Computed properties of NiCu3Ru5 (Imm2)

This crystal was modelled from NiCu8 (I4/mmm) by replacing 62.5% of the Cu by Ru in an ordered pattern.

Method
Structure relaxed by r2SCAN in the program VASP. Relaxed separately: the machine-learned potential PET-OMat-S.

Computing times, on virtual CPUs of a shared Intel Xeon server
Method | k-points | One run
r2SCAN (VASP) | 10×10×10 | not given
r2SCAN (GPAW) | 10×10×10 | 16 min on 8 CPUs
PET-OMat-S | n/a | under 1 s on 1 CPU
PBEsol+DMFT (w2dynamics) | 10×10×10 | not given
One run is the wall time to compute the 9-atom cell from scratch, at fixed geometry with those k-points, plus any analysis of its bands, orbitals and charges, which differs between methods. DMFT's k-points and times are for primitive cells, which can have fewer atoms, and one run covers its bands and all the iterations of its loop.

The properties listed below are for a state with no moment on Ni. The density of states is a broadened average over interpolated bands, and can be 20% or more from the value at the Fermi level itself.

Structure
data_NiCu3Ru5
_symmetry_space_group_name_H-M 'Imm2'
_symmetry_Int_Tables_number 44
_cell_length_a 3.658
_cell_length_b 7.973
_cell_length_c 7.807
_cell_angle_alpha 90
_cell_angle_beta 90
_cell_angle_gamma 90
loop_
_atom_site_label
_atom_site_fract_x
_atom_site_fract_y
_atom_site_fract_z
Ni1 0 0 0.0015
Cu1 0 0.3388 0.3364
Ru1 0 0.333 0.6673
Ru2 0 0.3316 0.0022
Cu2 0 0 0.3289
Ru3 0 0 0.6577

Properties
Formation energy (eV/atom): r2SCAN gives 0.188, PET-OMat-S gives 0.182
Volume per atom (Å³): r2SCAN gives 12.65, PET-OMat-S gives 12.92
Bulk modulus (GPa): PET-OMat-S gives 217
Density of states within 0.4 eV of E_F (states/eV per atom): r2SCAN gives 0.93

It has no band gap in r2SCAN, and the states at the Fermi level are mainly Ru d. Dynamical mean-field theory (PBEsol+DMFT in w2dynamics; U = 9.4 eV and J = 0.98 eV on Cu d; U = 8.5 eV and J = 0.93 eV on Ni d; U = 4.7 eV and J = 0.62 eV on Ru d) describes the paramagnet at 600 K. Such results depend on U and J. The paramagnet is a Fermi liquid. It has a mass enhancement of 1.3 and no large unscreened d moment.

Stability
At 0 K, PET-OMat-S finds no imaginary vibration in a supercell of 72 atoms. In r2SCAN it is unstable against its elements.